Relaxed structures: La2YScO6

Biaxial strain was applied to La2YScO6 in the (001) plane. Positive strain is tensile. Indices refer to the conventional cell of the ordered crystal (P21/c). The atoms and the rest of the lattice relaxed, so that the only stress is the imposed one.

La2YScO6 (P21/c), relaxed in HSE06 (VASP):
{"group": "P2_1/c", "cell": {"a": 5.757, "b": 5.944, "c": 10.08, "beta": 124.5}, "sites": [["La", "4e", 0.2648, 0.0492, 0.7495], ["O", "4e", 0.1403, 0.0485, 0.2578], ["O", "4e", 0.2671, 0.6923, 0.0612], ["O", "4e", 0.3743, 0.2056, 0.0645], ["Sc", "2d", 0.5, 0, 0.5], ["Y", "2a", 0, 0, 0]]}

La2YScO6 (P21/c), -0.8% biaxial strain in the (001) plane, relaxed in HSE06 (VASP):
{"group": "P2_1/c", "cell": {"a": 5.711, "b": 5.896, "c": 10.098, "beta": 123.98}, "sites": [["La", "4e", 0.2665, 0.0488, 0.7498], ["O", "4e", 0.1414, 0.047, 0.2577], ["O", "4e", 0.2689, 0.6932, 0.0623], ["O", "4e", 0.3746, 0.2063, 0.065], ["Sc", "2d", 0.5, 0, 0.5], ["Y", "2a", 0, 0, 0]]}

La2YScO6 (P21/c), -0.8% biaxial strain in the (001) plane, relaxed in PBEsol (VASP):
{"group": "P2_1/c", "cell": {"a": 5.691, "b": 5.873, "c": 10.041, "beta": 124.05}, "sites": [["La", "4e", 0.2665, 0.05, 0.7498], ["O", "4e", 0.1415, 0.0466, 0.2579], ["O", "4e", 0.269, 0.6928, 0.0625], ["O", "4e", 0.3753, 0.2061, 0.0651], ["Sc", "2d", 0.5, 0, 0.5], ["Y", "2a", 0, 0, 0]]}

La2YScO6 (P21/c), -0.8% biaxial strain in the (001) plane, relaxed in r2SCAN (VASP):
{"group": "P2_1/c", "cell": {"a": 5.731, "b": 5.913, "c": 10.116, "beta": 124.08}, "sites": [["La", "4e", 0.2655, 0.0489, 0.7498], ["O", "4e", 0.1427, 0.0459, 0.2579], ["O", "4e", 0.2669, 0.692, 0.0614], ["O", "4e", 0.3751, 0.2054, 0.064], ["Sc", "2d", 0.5, 0, 0.5], ["Y", "2a", 0, 0, 0]]}

La2YScO6 (P21/c), +0.8% biaxial strain in the (001) plane, relaxed in HSE06 (VASP):
{"group": "P2_1/c", "cell": {"a": 5.803, "b": 5.991, "c": 10.067, "beta": 125.01}, "sites": [["La", "4e", 0.263, 0.0493, 0.7492], ["O", "4e", 0.1396, 0.0497, 0.2579], ["O", "4e", 0.265, 0.691, 0.06], ["O", "4e", 0.3742, 0.2044, 0.0638], ["Sc", "2d", 0.5, 0, 0.5], ["Y", "2a", 0, 0, 0]]}

La2YScO6 (P21/c), +0.8% biaxial strain in the (001) plane, relaxed in PBEsol (VASP):
{"group": "P2_1/c", "cell": {"a": 5.783, "b": 5.967, "c": 10.008, "beta": 125.08}, "sites": [["La", "4e", 0.2634, 0.0505, 0.7493], ["O", "4e", 0.1389, 0.0498, 0.2581], ["O", "4e", 0.2661, 0.6913, 0.0605], ["O", "4e", 0.3744, 0.2048, 0.0642], ["Sc", "2d", 0.5, 0, 0.5], ["Y", "2a", 0, 0, 0]]}

La2YScO6 (P21/c), +0.8% biaxial strain in the (001) plane, relaxed in r2SCAN (VASP):
{"group": "P2_1/c", "cell": {"a": 5.824, "b": 6.008, "c": 10.085, "beta": 125.1}, "sites": [["La", "4e", 0.2623, 0.0494, 0.7493], ["O", "4e", 0.1405, 0.0488, 0.258], ["O", "4e", 0.2637, 0.6902, 0.0594], ["O", "4e", 0.3744, 0.2038, 0.0629], ["Sc", "2d", 0.5, 0, 0.5], ["Y", "2a", 0, 0, 0]]}

La2YScO6 (P21/c), +1.6% biaxial strain in the (001) plane, relaxed in HSE06 (VASP):
{"group": "P2_1/c", "cell": {"a": 5.849, "b": 6.039, "c": 10.056, "beta": 125.52}, "sites": [["La", "4e", 0.2607, 0.0495, 0.749], ["O", "4e", 0.1391, 0.0509, 0.2579], ["O", "4e", 0.2622, 0.6892, 0.0586], ["O", "4e", 0.3743, 0.2027, 0.0628], ["Sc", "2d", 0.5, 0, 0.5], ["Y", "2a", 0, 0, 0]]}

La2YScO6 (P21/c), +1.6% biaxial strain in the (001) plane, relaxed in PBEsol (VASP):
{"group": "P2_1/c", "cell": {"a": 5.829, "b": 6.015, "c": 9.998, "beta": 125.6}, "sites": [["La", "4e", 0.2613, 0.0507, 0.749], ["O", "4e", 0.1381, 0.0512, 0.2582], ["O", "4e", 0.2634, 0.6896, 0.0591], ["O", "4e", 0.3744, 0.2032, 0.0633], ["Sc", "2d", 0.5, 0, 0.5], ["Y", "2a", 0, 0, 0]]}

La2YScO6 (P21/c), +1.6% biaxial strain in the (001) plane, relaxed in r2SCAN (VASP):
{"group": "P2_1/c", "cell": {"a": 5.87, "b": 6.056, "c": 10.076, "beta": 125.61}, "sites": [["La", "4e", 0.26, 0.0497, 0.749], ["O", "4e", 0.1398, 0.0501, 0.2581], ["O", "4e", 0.2611, 0.6886, 0.058], ["O", "4e", 0.3745, 0.2023, 0.0621], ["Sc", "2d", 0.5, 0, 0.5], ["Y", "2a", 0, 0, 0]]}

La2YScO6 (P21/c), +1.6% biaxial strain in the (001) plane, other dimensions held, relaxed in HSE06 (VASP):
{"group": "P2_1/c", "cell": {"a": 5.849, "b": 6.039, "c": 10.132, "beta": 124.92}, "sites": [["La", "4e", 0.2633, 0.0486, 0.7493], ["O", "4e", 0.1388, 0.0509, 0.2579], ["O", "4e", 0.2661, 0.6912, 0.0606], ["O", "4e", 0.3741, 0.2044, 0.0644], ["Sc", "2d", 0.5, 0, 0.5], ["Y", "2a", 0, 0, 0]]}

La2YScO6 (P21/c), +1.6% biaxial strain in the (001) plane, other dimensions held, relaxed in PBEsol (VASP):
{"group": "P2_1/c", "cell": {"a": 5.829, "b": 6.015, "c": 10.074, "beta": 124.99}, "sites": [["La", "4e", 0.2639, 0.05, 0.7494], ["O", "4e", 0.1381, 0.0513, 0.2582], ["O", "4e", 0.2672, 0.6915, 0.0611], ["O", "4e", 0.3743, 0.2048, 0.0649], ["Sc", "2d", 0.5, 0, 0.5], ["Y", "2a", 0, 0, 0]]}

La2YScO6 (P21/c), +1.6% biaxial strain in the (001) plane, other dimensions held, relaxed in r2SCAN (VASP):
{"group": "P2_1/c", "cell": {"a": 5.87, "b": 6.056, "c": 10.151, "beta": 125.02}, "sites": [["La", "4e", 0.2626, 0.0488, 0.7494], ["O", "4e", 0.1399, 0.0499, 0.2581], ["O", "4e", 0.2647, 0.6903, 0.0599], ["O", "4e", 0.3743, 0.2037, 0.0635], ["Sc", "2d", 0.5, 0, 0.5], ["Y", "2a", 0, 0, 0]]}
